Relaxed structures: RhNiAgIn3

Biaxial strain was applied to RhNiAgIn3 in the (001) plane. Positive strain is tensile. Indices refer to the conventional cell of the ordered crystal (Amm2). The atoms and the rest of the lattice relaxed, so that the only stress is the imposed one.

RhNiAgIn3 (Amm2), relaxed in r2SCAN (VASP):
{"group": "Amm2", "cell": {"a": 3.196, "b": 4.612, "c": 13.92}, "sites": [["Ag", "2b", 0.5, 0, 0.5052], ["In", "2a", 0, 0, 0.3249], ["In", "2a", 0, 0, 0.6814], ["In", "2a", 0, 0, 0.9928], ["Ni", "2b", 0.5, 0, 0.8396], ["Rh", "2b", 0.5, 0, 0.1561]]}

RhNiAgIn3 (Amm2), relaxed in PBEsol (VASP):
{"group": "Amm2", "cell": {"a": 3.175, "b": 4.578, "c": 13.823}, "sites": [["Ag", "2b", 0.5, 0, 0.5054], ["In", "2a", 0, 0, 0.3254], ["In", "2a", 0, 0, 0.6809], ["In", "2a", 0, 0, 0.9928], ["Ni", "2b", 0.5, 0, 0.8392], ["Rh", "2b", 0.5, 0, 0.1562]]}

RhNiAgIn3 (Amm2), relaxed in BEEF-vdW (VASP):
{"group": "Amm2", "cell": {"a": 3.261, "b": 4.698, "c": 14.144}, "sites": [["Ag", "2b", 0.5, 0, 0.5048], ["In", "2a", 0, 0, 0.3245], ["In", "2a", 0, 0, 0.6812], ["In", "2a", 0, 0, 0.9935], ["Ni", "2b", 0.5, 0, 0.84], ["Rh", "2b", 0.5, 0, 0.156]]}

RhNiAgIn3 (Amm2), -2% biaxial strain in the (001) plane, relaxed in r2SCAN (VASP):
{"group": "Amm2", "cell": {"a": 3.132, "b": 4.519, "c": 14.215}, "sites": [["Ag", "2b", 0.5, 0, 0.5074], ["In", "2a", 0, 0, 0.325], ["In", "2a", 0, 0, 0.6822], ["In", "2a", 0, 0, 0.9915], ["Ni", "2b", 0.5, 0, 0.8398], ["Rh", "2b", 0.5, 0, 0.154]]}

RhNiAgIn3 (Amm2), -2% biaxial strain in the (001) plane, relaxed in PBEsol (VASP):
{"group": "Amm2", "cell": {"a": 3.112, "b": 4.487, "c": 14.122}, "sites": [["Ag", "2b", 0.5, 0, 0.5076], ["In", "2a", 0, 0, 0.3252], ["In", "2a", 0, 0, 0.6819], ["In", "2a", 0, 0, 0.9915], ["Ni", "2b", 0.5, 0, 0.8397], ["Rh", "2b", 0.5, 0, 0.154]]}

RhNiAgIn3 (Amm2), -2% biaxial strain in the (001) plane, relaxed in BEEF-vdW (VASP):
{"group": "Amm2", "cell": {"a": 3.196, "b": 4.603, "c": 14.43}, "sites": [["Ag", "2b", 0.5, 0, 0.5065], ["In", "2a", 0, 0, 0.3244], ["In", "2a", 0, 0, 0.6819], ["In", "2a", 0, 0, 0.9924], ["Ni", "2b", 0.5, 0, 0.8406], ["Rh", "2b", 0.5, 0, 0.1542]]}

RhNiAgIn3 (Amm2), -1% biaxial strain in the (001) plane, relaxed in r2SCAN (VASP):
{"group": "Amm2", "cell": {"a": 3.164, "b": 4.565, "c": 14.061}, "sites": [["Ag", "2b", 0.5, 0, 0.506], ["In", "2a", 0, 0, 0.325], ["In", "2a", 0, 0, 0.6817], ["In", "2a", 0, 0, 0.9924], ["Ni", "2b", 0.5, 0, 0.8398], ["Rh", "2b", 0.5, 0, 0.1552]]}

RhNiAgIn3 (Amm2), -1% biaxial strain in the (001) plane, relaxed in PBEsol (VASP):
{"group": "Amm2", "cell": {"a": 3.143, "b": 4.533, "c": 13.966}, "sites": [["Ag", "2b", 0.5, 0, 0.5062], ["In", "2a", 0, 0, 0.3253], ["In", "2a", 0, 0, 0.6813], ["In", "2a", 0, 0, 0.9924], ["Ni", "2b", 0.5, 0, 0.8396], ["Rh", "2b", 0.5, 0, 0.1553]]}

RhNiAgIn3 (Amm2), -1% biaxial strain in the (001) plane, relaxed in BEEF-vdW (VASP):
{"group": "Amm2", "cell": {"a": 3.229, "b": 4.65, "c": 14.28}, "sites": [["Ag", "2b", 0.5, 0, 0.5053], ["In", "2a", 0, 0, 0.3244], ["In", "2a", 0, 0, 0.6814], ["In", "2a", 0, 0, 0.9931], ["Ni", "2b", 0.5, 0, 0.8404], ["Rh", "2b", 0.5, 0, 0.1553]]}

RhNiAgIn3 (Amm2), +1% biaxial strain in the (001) plane, relaxed in r2SCAN (VASP):
{"group": "Amm2", "cell": {"a": 3.227, "b": 4.658, "c": 13.784}, "sites": [["Ag", "2b", 0.5, 0, 0.5047], ["In", "2a", 0, 0, 0.325], ["In", "2a", 0, 0, 0.6811], ["In", "2a", 0, 0, 0.9932], ["Ni", "2b", 0.5, 0, 0.8392], ["Rh", "2b", 0.5, 0, 0.1568]]}

RhNiAgIn3 (Amm2), +1% biaxial strain in the (001) plane, relaxed in PBEsol (VASP):
{"group": "Amm2", "cell": {"a": 3.207, "b": 4.624, "c": 13.688}, "sites": [["Ag", "2b", 0.5, 0, 0.5049], ["In", "2a", 0, 0, 0.3255], ["In", "2a", 0, 0, 0.6807], ["In", "2a", 0, 0, 0.9932], ["Ni", "2b", 0.5, 0, 0.8389], ["Rh", "2b", 0.5, 0, 0.157]]}

RhNiAgIn3 (Amm2), +1% biaxial strain in the (001) plane, relaxed in BEEF-vdW (VASP):
{"group": "Amm2", "cell": {"a": 3.294, "b": 4.744, "c": 14.014}, "sites": [["Ag", "2b", 0.5, 0, 0.5043], ["In", "2a", 0, 0, 0.3245], ["In", "2a", 0, 0, 0.681], ["In", "2a", 0, 0, 0.9938], ["Ni", "2b", 0.5, 0, 0.8397], ["Rh", "2b", 0.5, 0, 0.1567]]}

RhNiAgIn3 (Amm2), +2% biaxial strain in the (001) plane, relaxed in r2SCAN (VASP):
{"group": "Amm2", "cell": {"a": 3.259, "b": 4.704, "c": 13.652}, "sites": [["Ag", "2b", 0.5, 0, 0.5042], ["In", "2a", 0, 0, 0.3249], ["In", "2a", 0, 0, 0.681], ["In", "2a", 0, 0, 0.9935], ["Ni", "2b", 0.5, 0, 0.839], ["Rh", "2b", 0.5, 0, 0.1574]]}

RhNiAgIn3 (Amm2), +2% biaxial strain in the (001) plane, relaxed in PBEsol (VASP):
{"group": "Amm2", "cell": {"a": 3.239, "b": 4.67, "c": 13.553}, "sites": [["Ag", "2b", 0.5, 0, 0.5044], ["In", "2a", 0, 0, 0.3255], ["In", "2a", 0, 0, 0.6804], ["In", "2a", 0, 0, 0.9935], ["Ni", "2b", 0.5, 0, 0.8387], ["Rh", "2b", 0.5, 0, 0.1576]]}

RhNiAgIn3 (Amm2), +2% biaxial strain in the (001) plane, relaxed in BEEF-vdW (VASP):
{"group": "Amm2", "cell": {"a": 3.327, "b": 4.791, "c": 13.887}, "sites": [["Ag", "2b", 0.5, 0, 0.5039], ["In", "2a", 0, 0, 0.3244], ["In", "2a", 0, 0, 0.6809], ["In", "2a", 0, 0, 0.9941], ["Ni", "2b", 0.5, 0, 0.8394], ["Rh", "2b", 0.5, 0, 0.1573]]}

RhNiAgIn3 (Amm2), +2% biaxial strain in the (001) plane, other dimensions held, relaxed in r2SCAN (VASP):
{"group": "Amm2", "cell": {"a": 3.259, "b": 4.704, "c": 13.918}, "sites": [["Ag", "2b", 0.5, 0, 0.5046], ["In", "2a", 0, 0, 0.3242], ["In", "2a", 0, 0, 0.6814], ["In", "2a", 0, 0, 0.9936], ["Ni", "2b", 0.5, 0, 0.84], ["Rh", "2b", 0.5, 0, 0.1563]]}

RhNiAgIn3 (Amm2), +2% biaxial strain in the (001) plane, other dimensions held, relaxed in PBEsol (VASP):
{"group": "Amm2", "cell": {"a": 3.239, "b": 4.67, "c": 13.822}, "sites": [["Ag", "2b", 0.5, 0, 0.5047], ["In", "2a", 0, 0, 0.3247], ["In", "2a", 0, 0, 0.6808], ["In", "2a", 0, 0, 0.9936], ["Ni", "2b", 0.5, 0, 0.8396], ["Rh", "2b", 0.5, 0, 0.1565]]}

RhNiAgIn3 (Amm2), +2% biaxial strain in the (001) plane, other dimensions held, relaxed in BEEF-vdW (VASP):
{"group": "Amm2", "cell": {"a": 3.327, "b": 4.791, "c": 14.143}, "sites": [["Ag", "2b", 0.5, 0, 0.5043], ["In", "2a", 0, 0, 0.3238], ["In", "2a", 0, 0, 0.6812], ["In", "2a", 0, 0, 0.9941], ["Ni", "2b", 0.5, 0, 0.8401], ["Rh", "2b", 0.5, 0, 0.1564]]}
